Relaxed structures: ZrAg

In ZrAg, one Ag atom in 16 was replaced by In or Au. All runs used one cell of 32 atoms, in which the atoms and the lattice relaxed.

Au substituting for Ag in ZrAg (P4/nmm), 1 in 16, relaxed in r2SCAN:
{"group": "I4mm", "cell": {"a": 9.864, "c": 13.15}, "sites": [["Ag", "2a", 0, 0, 0.3186], ["Ag", "4b", 0, 0.5, 0.318], ["Ag", "8c", 0.2489, 0.2489, 0.3186], ["Ag", "8d", 0, 0.2503, 0.4319], ["Ag", "8d", 0, 0.2511, 0.9318], ["Au", "2a", 0, 0, 0.8136], ["Zr", "2a", 0, 0, 0.05], ["Zr", "2a", 0, 0, 0.5529], ["Zr", "4b", 0, 0.5, 0.0531], ["Zr", "8c", 0.2495, 0.2495, 0.5534], ["Zr", "8d", 0, 0.2491, 0.6983], ["Zr", "8d", 0, 0.2495, 0.1968]]}

Au substituting for Ag in ZrAg (P4/nmm), 1 in 16, relaxed in PBEsol:
{"group": "I4mm", "cell": {"a": 9.767, "c": 12.992}, "sites": [["Ag", "2a", 0, 0, 0.3183], ["Ag", "4b", 0, 0.5, 0.3178], ["Ag", "8c", 0.249, 0.249, 0.3183], ["Ag", "8d", 0, 0.2503, 0.4322], ["Ag", "8d", 0, 0.251, 0.932], ["Au", "2a", 0, 0, 0.8138], ["Zr", "2a", 0, 0, 0.0503], ["Zr", "2a", 0, 0, 0.5529], ["Zr", "4b", 0, 0.5, 0.053], ["Zr", "8c", 0.2497, 0.2497, 0.5532], ["Zr", "8d", 0, 0.2493, 0.6982], ["Zr", "8d", 0, 0.2495, 0.1969]]}
